Computed properties of Na2WS4 (Fd-3m)

Na2WS4 was built from Na2WO4 (Fd-3m) by replacing O by S.

GPAW relaxed the cell in PBE, with GPAW's PBE PAW data sets, plane waves to 800 eV, Gaussian smearing of 0.02 eV. That geometry also served for the hybrid HSE06@PBE (GPAW). A copy was also relaxed with the machine-learned potential PET-MAD-S 1.6.

Computing times, on virtual CPUs of a shared server
Method | k-points | One run
PBE (GPAW) | 4×4×4 | 2.2 min on 4 CPUs
HSE06@PBE (GPAW) | 2×2×2 | 1.9 min on 4 CPUs
PET-MAD-S 1.6 | n/a | under 1 s on 1 CPU
One run is the wall time to compute the 14-atom cell from scratch, at fixed geometry with those k-points, plus any analysis of its bands, orbitals and charges, which differs between methods.

Spin-orbit coupling is left out of the properties listed below, though the crystal holds W. The formation energy's elemental references include the S8 molecule.

The crystal is cubic, Fd-3m (No. 227, origin choice 1), with a = 11.210 Å. Its sites are S 32e (0.1363, 0.1363, 0.3637); Na 16d (0.1250, 0.1250, 0.6250); W 8a (0, 0, 0). Na has 6 S at 2.93 Å; W has 4 S at 2.21 Å.

Property | Method and value
Band gap (eV) | PBE gives 1.78, HSE06@PBE gives 2.77
Formation energy (eV/atom) | PBE gives −0.798
Volume per atom (Å³) | PBE gives 25.16, PET-MAD-S 1.6 gives 24.16
Bulk modulus (GPa) | PET-MAD-S 1.6 gives 30

In PBE the gap is direct; the valence edge is mainly S p; the conduction edge is mainly W d.

At 0 K, PET-MAD-S 1.6 finds no imaginary vibration at the zone centre.